Relaxed structures: Al2SeS

One point defect at a time was put into Al2SeS: Al-on-S antisite; S-on-Se antisite; Al vacancy (next to 1 Al and 3 Se). The perfect cell has 28 atoms. Its lattice was held, and the atoms relaxed.

A neutral Al-on-S antisite in Al2SeS (R3m), 28-atom cell, spin-polarized, relaxed in PBE+D3(BJ) (GPAW):
{"group": "R3", "cell": {"a": 9.626, "c": 23.949}, "sites": [["Al", "3a", 0, 0, 0.3161], ["Al", "3a", 0, 0, 0.4229], ["Al", "3a", 0, 0, 0.6725], ["Al", "9b", 0.0409, 0.8052, 0.9813], ["Al", "9b", 0.0491, 0.8105, 0.0886], ["Al", "9b", 0.106, 0.3794, 0.3167], ["Al", "9b", 0.1163, 0.3908, 0.4223], ["S", "9b", 0.0372, 0.8074, 0.2693], ["S", "9b", 0.1436, 0.438, 0.6026], ["Se", "3a", 0, 0, 0.7833], ["Se", "9b", 0.0384, 0.8053, 0.4775], ["Se", "9b", 0.1474, 0.4327, 0.8088]]}

A neutral S-on-Se antisite in Al2SeS (R3m), 28-atom cell, relaxed in PBE+D3(BJ) (GPAW):
{"group": "R3", "cell": {"a": 9.626, "c": 23.949}, "sites": [["Al", "3a", 0, 0, 0.0318], ["Al", "3a", 0, 0, 0.139], ["Al", "9b", 0.0479, 0.8098, 0.6982], ["Al", "9b", 0.0497, 0.8108, 0.8054], ["Al", "9b", 0.1434, 0.4301, 0.0313], ["Al", "9b", 0.147, 0.4348, 0.1386], ["S", "3a", 0, 0, 0.3206], ["S", "3a", 0, 0, 0.5165], ["S", "9b", 0.0481, 0.8099, 0.9888], ["S", "9b", 0.1433, 0.4288, 0.3217], ["Se", "9b", 0.0503, 0.8097, 0.1893], ["Se", "9b", 0.1431, 0.4262, 0.5228]]}
